Relaxed structures: Ge2BiInTe5

In Ge2BiInTe5, one In atom in 4 was replaced by Si, Zn or Pb. All runs used one cell of 36 atoms, in which the atoms and the lattice relaxed.

Si substituting for In in Ge2BiInTe5 (P3m1), 1 in 4, relaxed in r2SCAN+rVV10:
{"group": "P3m1", "cell": {"a": 8.398, "c": 17.645}, "sites": [["Bi", "1c", "2/3", "1/3", 0.0929], ["Bi", "3d", 0.1679, 0.3358, 0.1155], ["Ge", "1b", "1/3", "2/3", 0.3335], ["Ge", "1b", "1/3", "2/3", 0.6681], ["Ge", "3d", 0.3334, 0.1667, 0.6675], ["Ge", "3d", 0.3344, 0.1672, 0.3401], ["In", "3d", 0.501, 0.0019, 0.8836], ["Si", "1a", 0, 0, 0.872], ["Te", "1a", 0, 0, 0.2172], ["Te", "1a", 0, 0, 0.5876], ["Te", "1b", "1/3", "2/3", 0.9883], ["Te", "1c", "2/3", "1/3", 0.4203], ["Te", "1c", "2/3", "1/3", 0.7917], ["Te", "3d", 0.0011, 0.5006, 0.588], ["Te", "3d", 0.1602, 0.3203, 0.7939], ["Te", "3d", 0.1675, 0.3351, 0.4176], ["Te", "3d", 0.3282, 0.1641, 0.9888], ["Te", "3d", 0.504, 0.008, 0.2146]]}

Si substituting for In in Ge2BiInTe5 (P3m1), 1 in 4, relaxed in rVV10:
{"group": "P3m1", "cell": {"a": 8.609, "c": 17.804}, "sites": [["Bi", "1c", "2/3", "1/3", 0.0963], ["Bi", "3d", 0.1676, 0.3352, 0.1149], ["Ge", "1b", "1/3", "2/3", 0.3386], ["Ge", "1b", "1/3", "2/3", 0.6639], ["Ge", "3d", 0.3334, 0.1667, 0.6626], ["Ge", "3d", 0.335, 0.1675, 0.3441], ["In", "3d", 0.5007, 0.0015, 0.8821], ["Si", "1a", 0, 0, 0.8718], ["Te", "1a", 0, 0, 0.2174], ["Te", "1a", 0, 0, 0.5822], ["Te", "1b", "1/3", "2/3", 0.9904], ["Te", "1c", "2/3", "1/3", 0.4253], ["Te", "1c", "2/3", "1/3", 0.7901], ["Te", "3d", 0.002, 0.501, 0.5829], ["Te", "3d", 0.1595, 0.3189, 0.7924], ["Te", "3d", 0.1675, 0.3349, 0.4225], ["Te", "3d", 0.3296, 0.1648, 0.9912], ["Te", "3d", 0.5033, 0.0067, 0.2152]]}

Zn substituting for In in Ge2BiInTe5 (P3m1), 1 in 4, relaxed in r2SCAN+rVV10:
{"group": "P3m1", "cell": {"a": 8.44, "c": 17.587}, "sites": [["Bi", "1c", "2/3", "1/3", 0.0969], ["Bi", "3d", 0.1675, 0.3351, 0.1151], ["Ge", "1b", "1/3", "2/3", 0.3359], ["Ge", "1b", "1/3", "2/3", 0.6668], ["Ge", "3d", 0.3337, 0.1668, 0.3399], ["Ge", "3d", 0.3346, 0.1673, 0.668], ["In", "3d", 0.5019, 0.0038, 0.886], ["Te", "1a", 0, 0, 0.217], ["Te", "1a", 0, 0, 0.589], ["Te", "1b", "1/3", "2/3", 0.9914], ["Te", "1c", "2/3", "1/3", 0.4193], ["Te", "1c", "2/3", "1/3", 0.7945], ["Te", "3d", 0.1672, 0.3343, 0.418], ["Te", "3d", 0.1679, 0.3359, 0.7964], ["Te", "3d", 0.3276, 0.1638, 0.9897], ["Te", "3d", 0.5004, 0.0008, 0.5878], ["Te", "3d", 0.5035, 0.007, 0.214], ["Zn", "1a", 0, 0, 0.8444]]}

Zn substituting for In in Ge2BiInTe5 (P3m1), 1 in 4, relaxed in rVV10:
{"group": "P3m1", "cell": {"a": 8.639, "c": 17.781}, "sites": [["Bi", "1c", "2/3", "1/3", 0.0973], ["Bi", "3d", 0.1676, 0.3352, 0.1157], ["Ge", "1b", "1/3", "2/3", 0.3401], ["Ge", "1b", "1/3", "2/3", 0.6624], ["Ge", "3d", 0.334, 0.167, 0.3442], ["Ge", "3d", 0.3348, 0.1674, 0.6636], ["In", "3d", 0.5024, 0.0048, 0.8857], ["Te", "1a", 0, 0, 0.2178], ["Te", "1a", 0, 0, 0.5842], ["Te", "1b", "1/3", "2/3", 0.9934], ["Te", "1c", "2/3", "1/3", 0.4244], ["Te", "1c", "2/3", "1/3", 0.7929], ["Te", "3d", 0.1672, 0.3345, 0.4229], ["Te", "3d", 0.1686, 0.3372, 0.795], ["Te", "3d", 0.3264, 0.1632, 0.9914], ["Te", "3d", 0.5002, 0.0004, 0.5829], ["Te", "3d", 0.5037, 0.0075, 0.2148], ["Zn", "1a", 0, 0, 0.8387]]}

Pb substituting for In in Ge2BiInTe5 (P3m1), 1 in 4, relaxed in r2SCAN+rVV10:
{"group": "P3m1", "cell": {"a": 8.486, "c": 17.598}, "sites": [["Bi", "1c", "2/3", "1/3", 0.108], ["Bi", "3d", 0.1675, 0.335, 0.114], ["Ge", "1b", "1/3", "2/3", 0.3377], ["Ge", "1b", "1/3", "2/3", 0.6653], ["Ge", "3d", 0.3343, 0.1672, 0.34], ["Ge", "3d", 0.3353, 0.1677, 0.6648], ["In", "3d", 0.0028, 0.5014, 0.8803], ["Pb", "1a", 0, 0, 0.8825], ["Te", "1a", 0, 0, 0.2154], ["Te", "1a", 0, 0, 0.5871], ["Te", "1b", "1/3", "2/3", 0.9884], ["Te", "1c", "2/3", "1/3", 0.4193], ["Te", "1c", "2/3", "1/3", 0.7936], ["Te", "3d", 0, 0.5, 0.2165], ["Te", "3d", 0.1665, 0.3331, 0.4181], ["Te", "3d", 0.1709, 0.3418, 0.7877], ["Te", "3d", 0.3452, 0.1726, 0.9943], ["Te", "3d", 0.5011, 0.0022, 0.5852]]}

Pb substituting for In in Ge2BiInTe5 (P3m1), 1 in 4, relaxed in rVV10:
{"group": "P3m1", "cell": {"a": 8.693, "c": 17.764}, "sites": [["Bi", "1c", "2/3", "1/3", 0.1113], ["Bi", "3d", 0.1671, 0.3342, 0.1134], ["Ge", "1b", "1/3", "2/3", 0.3426], ["Ge", "1b", "1/3", "2/3", 0.6612], ["Ge", "3d", 0.3345, 0.1672, 0.3439], ["Ge", "3d", 0.3348, 0.1674, 0.6604], ["In", "3d", 0.0034, 0.5017, 0.8784], ["Pb", "1a", 0, 0, 0.8834], ["Te", "1a", 0, 0, 0.2158], ["Te", "1a", 0, 0, 0.5817], ["Te", "1b", "1/3", "2/3", 0.9906], ["Te", "1c", "2/3", "1/3", 0.4238], ["Te", "1c", "2/3", "1/3", 0.7915], ["Te", "3d", 0.0014, 0.5007, 0.2175], ["Te", "3d", 0.1666, 0.3331, 0.423], ["Te", "3d", 0.1698, 0.3397, 0.7861], ["Te", "3d", 0.3452, 0.1726, 0.9961], ["Te", "3d", 0.5008, 0.0015, 0.5806]]}
